Relaxed structures: WMo2S3Se3

One point defect at a time was put into WMo2S3Se3: Se vacancy (site 2 of 3); Mo vacancy (next to 3 S and 3 Se); S-on-Mo antisite (next to 3 S and 3 Se). The perfect cell has 36 atoms. Its lattice was held, and the atoms relaxed.

WMo2S3Se3 (P3m1), relaxed in vdW-DF3-opt1 (Quantum ESPRESSO):
{"group": "P3m1", "cell": {"a": 3.226, "c": 18.887}, "sites": [["Mo", "1a", 0, 0, 0.3368], ["Mo", "1c", "2/3", "1/3", 0.9893], ["S", "1a", 0, 0, 0.5882], ["S", "1a", 0, 0, 0.7525], ["S", "1b", "1/3", "2/3", 0.9085], ["Se", "1b", "1/3", "2/3", 0.0796], ["Se", "1c", "2/3", "1/3", 0.2473], ["Se", "1c", "2/3", "1/3", 0.4265], ["W", "1b", "1/3", "2/3", 0.6703]]}

A neutral Se vacancy (site 2 of 3) in WMo2S3Se3 (P3m1), 36-atom cell, relaxed in r2SCAN+D3(BJ) (our DFT code):
{"group": "P3m1", "cell": {"a": 6.466, "c": 19.026}, "sites": [["Mo", "1a", 0, 0, 0.0102], ["Mo", "1c", "2/3", "1/3", 0.6621], ["Mo", "3d", 0.1613, 0.3225, 0.6629], ["Mo", "3d", 0.5, 0, 0.0103], ["S", "1b", "1/3", "2/3", 0.0901], ["S", "1c", "2/3", "1/3", 0.2497], ["S", "1c", "2/3", "1/3", 0.4114], ["S", "3d", 0.1661, 0.3322, 0.4116], ["S", "3d", 0.1669, 0.3338, 0.2499], ["S", "3d", 0.3332, 0.1666, 0.0901], ["Se", "1a", 0, 0, 0.7524], ["Se", "1b", "1/3", "2/3", 0.9214], ["Se", "3d", 0.0054, 0.5027, 0.7496], ["Se", "3d", 0.3335, 0.1668, 0.9213], ["Se", "3d", 0.5003, 0.0006, 0.5745], ["W", "1b", "1/3", "2/3", 0.3311], ["W", "3d", 0.3334, 0.1667, 0.3306]]}

A neutral Se vacancy (site 2 of 3) in WMo2S3Se3 (P3m1), 36-atom cell, relaxed in rVV10 (our DFT code):
{"group": "P3m1", "cell": {"a": 6.569, "c": 19.14}, "sites": [["Mo", "1a", 0, 0, 0.0108], ["Mo", "1c", "2/3", "1/3", 0.6615], ["Mo", "3d", 0.161, 0.3219, 0.6624], ["Mo", "3d", 0.5, 0.0001, 0.0109], ["S", "1b", "1/3", "2/3", 0.0913], ["S", "1c", "2/3", "1/3", 0.2489], ["S", "1c", "2/3", "1/3", 0.412], ["S", "3d", 0.166, 0.332, 0.4123], ["S", "3d", 0.1669, 0.3339, 0.2492], ["S", "3d", 0.3332, 0.1666, 0.0912], ["Se", "1a", 0, 0, 0.7533], ["Se", "1b", "1/3", "2/3", 0.9208], ["Se", "3d", 0.005, 0.5025, 0.7502], ["Se", "3d", 0.3335, 0.1667, 0.9207], ["Se", "3d", 0.5002, 0.0004, 0.5728], ["W", "1b", "1/3", "2/3", 0.3311], ["W", "3d", 0.3333, 0.1667, 0.3306]]}

A neutral Se vacancy (site 2 of 3) in WMo2S3Se3 (P3m1), 36-atom cell, relaxed in vdW-DF3-opt1 (Quantum ESPRESSO):
{"group": "P3m1", "cell": {"a": 6.453, "c": 18.887}, "sites": [["Mo", "1a", 0, 0, 0.0106], ["Mo", "1c", "2/3", "1/3", 0.6619], ["Mo", "3d", 0.1612, 0.3223, 0.6628], ["Mo", "3d", 0.5, 0.0001, 0.0107], ["S", "1b", "1/3", "2/3", 0.0916], ["S", "1c", "2/3", "1/3", 0.2481], ["S", "1c", "2/3", "1/3", 0.4124], ["S", "3d", 0.166, 0.3321, 0.4126], ["S", "3d", 0.1669, 0.3339, 0.2483], ["S", "3d", 0.3332, 0.1666, 0.0916], ["Se", "1a", 0, 0, 0.7537], ["Se", "1b", "1/3", "2/3", 0.9205], ["Se", "3d", 0.0053, 0.5027, 0.7507], ["Se", "3d", 0.3335, 0.1668, 0.9204], ["Se", "3d", 0.5002, 0.0004, 0.573], ["W", "1b", "1/3", "2/3", 0.3308], ["W", "3d", 0.3334, 0.1667, 0.3303]]}

A neutral Se vacancy (site 2 of 3) in WMo2S3Se3 (P3m1), 36-atom cell, relaxed in r2SCAN+D3(BJ)-ATM (our DFT code):
{"group": "P3m1", "cell": {"a": 6.475, "c": 19.251}, "sites": [["Mo", "1a", 0, 0, 0.0102], ["Mo", "1c", "2/3", "1/3", 0.6622], ["Mo", "3d", 0.1613, 0.3226, 0.663], ["Mo", "3d", 0.5, 0, 0.0103], ["S", "1b", "1/3", "2/3", 0.0892], ["S", "1c", "2/3", "1/3", 0.2506], ["S", "1c", "2/3", "1/3", 0.4104], ["S", "3d", 0.1662, 0.3324, 0.4106], ["S", "3d", 0.1669, 0.3337, 0.2507], ["S", "3d", 0.3332, 0.1666, 0.0892], ["Se", "1a", 0, 0, 0.7514], ["Se", "1b", "1/3", "2/3", 0.9225], ["Se", "3d", 0.0055, 0.5027, 0.7487], ["Se", "3d", 0.3335, 0.1667, 0.9224], ["Se", "3d", 0.5003, 0.0007, 0.5756], ["W", "1b", "1/3", "2/3", 0.331], ["W", "3d", 0.3334, 0.1667, 0.3306]]}

A neutral Mo vacancy (next to 3 S and 3 Se) in WMo2S3Se3 (P3m1), 36-atom cell, spin-polarized, relaxed in r2SCAN+D3(BJ) (our DFT code):
{"group": "P3m1", "cell": {"a": 6.466, "c": 19.026}, "sites": [["Mo", "1a", 0, 0, 0.6635], ["Mo", "3d", 0.3245, 0.1623, 0.0155], ["Mo", "3d", 0.5, 0, 0.6631], ["S", "1a", 0, 0, 0.2467], ["S", "1a", 0, 0, 0.4088], ["S", "1c", "2/3", "1/3", 0.0931], ["S", "3d", 0, 0.5, 0.2472], ["S", "3d", 0.0001, 0.5001, 0.4089], ["S", "3d", 0.1706, 0.3411, 0.0885], ["Se", "1b", "1/3", "2/3", 0.5748], ["Se", "1b", "1/3", "2/3", 0.7515], ["Se", "1c", "2/3", "1/3", 0.9279], ["Se", "3d", 0.163, 0.326, 0.9219], ["Se", "3d", 0.333, 0.1665, 0.5749], ["Se", "3d", 0.334, 0.167, 0.7516], ["W", "1c", "2/3", "1/3", 0.3281], ["W", "3d", 0.1666, 0.3332, 0.328]]}

A neutral Mo vacancy (next to 3 S and 3 Se) in WMo2S3Se3 (P3m1), 36-atom cell, spin-polarized, relaxed in rVV10 (our DFT code):
{"group": "P3m1", "cell": {"a": 6.569, "c": 19.14}, "sites": [["Mo", "1c", "2/3", "1/3", 0.6633], ["Mo", "3d", 0.1667, 0.3334, 0.6628], ["Mo", "3d", 0.5044, 0.0088, 0.0166], ["S", "1b", "1/3", "2/3", 0.0943], ["S", "1c", "2/3", "1/3", 0.2461], ["S", "1c", "2/3", "1/3", 0.4095], ["S", "3d", 0.1666, 0.3332, 0.4097], ["S", "3d", "1/6", "1/3", 0.2466], ["S", "3d", 0.3242, 0.1621, 0.0892], ["Se", "1a", 0, 0, 0.5733], ["Se", "1a", 0, 0, 0.7523], ["Se", "1b", "1/3", "2/3", 0.9275], ["Se", "3d", 0.0009, 0.5005, 0.7525], ["Se", "3d", 0.3396, 0.1698, 0.9208], ["Se", "3d", 0.5002, 0.0004, 0.5735], ["W", "1b", "1/3", "2/3", 0.3282], ["W", "3d", 0.3335, 0.1667, 0.328]]}

A neutral Mo vacancy (next to 3 S and 3 Se) in WMo2S3Se3 (P3m1), 36-atom cell, spin-polarized, relaxed in r2SCAN+D3(BJ)-ATM (our DFT code):
{"group": "P3m1", "cell": {"a": 6.475, "c": 19.251}, "sites": [["Mo", "1a", 0, 0, 0.6636], ["Mo", "3d", 0.3244, 0.1622, 0.0157], ["Mo", "3d", 0.5, 0, 0.6633], ["S", "1a", 0, 0, 0.2473], ["S", "1a", 0, 0, 0.4075], ["S", "1c", "2/3", "1/3", 0.0924], ["S", "3d", 0, 0.5, 0.2478], ["S", "3d", 0.0001, 0.5001, 0.4076], ["S", "3d", 0.1703, 0.3406, 0.0879], ["Se", "1b", "1/3", "2/3", 0.576], ["Se", "1b", "1/3", "2/3", 0.7506], ["Se", "1c", "2/3", "1/3", 0.9291], ["Se", "3d", 0.1627, 0.3254, 0.9231], ["Se", "3d", 0.333, 0.1665, 0.5761], ["Se", "3d", 0.3339, 0.167, 0.7507], ["W", "1c", "2/3", "1/3", 0.3277], ["W", "3d", 0.1666, 0.3332, 0.3276]]}

A neutral S-on-Mo antisite (next to 3 S and 3 Se) in WMo2S3Se3 (P3m1), 36-atom cell, spin-polarized, relaxed in r2SCAN+D3(BJ) (our DFT code):
{"group": "P3m1", "cell": {"a": 6.466, "c": 19.026}, "sites": [["Mo", "1c", "2/3", "1/3", 0.6621], ["Mo", "3d", 0.1666, 0.3333, 0.6618], ["Mo", "3d", 0.5014, 0.0029, 0.0054], ["S", "1a", 0, 0, 0.0533], ["S", "1b", "1/3", "2/3", 0.0831], ["S", "1c", "2/3", "1/3", 0.2501], ["S", "1c", "2/3", "1/3", 0.4115], ["S", "3d", 0.1666, 0.3332, 0.2495], ["S", "3d", 0.1668, 0.3336, 0.4113], ["S", "3d", 0.3529, 0.1764, 0.0919], ["Se", "1a", 0, 0, 0.5736], ["Se", "1a", 0, 0, 0.75], ["Se", "1b", "1/3", "2/3", 0.9182], ["Se", "3d", 0.0003, 0.5002, 0.7502], ["Se", "3d", 0.3365, 0.1682, 0.9161], ["Se", "3d", 0.5001, 0.0003, 0.5737], ["W", "1b", "1/3", "2/3", 0.3304], ["W", "3d", 0.3332, 0.1666, 0.3306]]}

A neutral S-on-Mo antisite (next to 3 S and 3 Se) in WMo2S3Se3 (P3m1), 36-atom cell, spin-polarized, relaxed in rVV10 (our DFT code):
{"group": "P3m1", "cell": {"a": 6.569, "c": 19.14}, "sites": [["Mo", "1c", "2/3", "1/3", 0.6619], ["Mo", "3d", 0.1666, 0.3333, 0.6615], ["Mo", "3d", 0.5015, 0.0031, 0.0058], ["S", "1a", 0, 0, 0.055], ["S", "1b", "1/3", "2/3", 0.0842], ["S", "1c", "2/3", "1/3", 0.2495], ["S", "1c", "2/3", "1/3", 0.412], ["S", "3d", 0.1666, 0.3332, 0.2487], ["S", "3d", 0.1668, 0.3336, 0.4119], ["S", "3d", 0.3558, 0.1779, 0.0933], ["Se", "1a", 0, 0, 0.5721], ["Se", "1a", 0, 0, 0.7508], ["Se", "1b", "1/3", "2/3", 0.9174], ["Se", "3d", 0.0004, 0.5002, 0.751], ["Se", "3d", 0.3358, 0.1679, 0.9153], ["Se", "3d", 0.5002, 0.0003, 0.5723], ["W", "1b", "1/3", "2/3", 0.3302], ["W", "3d", 0.3331, 0.1666, 0.3305]]}

A neutral S-on-Mo antisite (next to 3 S and 3 Se) in WMo2S3Se3 (P3m1), 36-atom cell, spin-polarized, relaxed in r2SCAN+D3(BJ)-ATM (our DFT code):
{"group": "P3m1", "cell": {"a": 6.475, "c": 19.251}, "sites": [["Mo", "1c", "2/3", "1/3", 0.6622], ["Mo", "3d", 0.1666, 0.3333, 0.6619], ["Mo", "3d", 0.5015, 0.003, 0.0055], ["S", "1a", 0, 0, 0.053], ["S", "1b", "1/3", "2/3", 0.0823], ["S", "1c", "2/3", "1/3", 0.2509], ["S", "1c", "2/3", "1/3", 0.4104], ["S", "3d", 0.1666, 0.3332, 0.2504], ["S", "3d", 0.1668, 0.3335, 0.4103], ["S", "3d", 0.3528, 0.1764, 0.091], ["Se", "1a", 0, 0, 0.5747], ["Se", "1a", 0, 0, 0.7491], ["Se", "1b", "1/3", "2/3", 0.9193], ["Se", "3d", 0.0003, 0.5002, 0.7492], ["Se", "3d", 0.3373, 0.1687, 0.9171], ["Se", "3d", 0.5001, 0.0002, 0.5748], ["W", "1b", "1/3", "2/3", 0.3303], ["W", "3d", 0.3332, 0.1666, 0.3305]]}
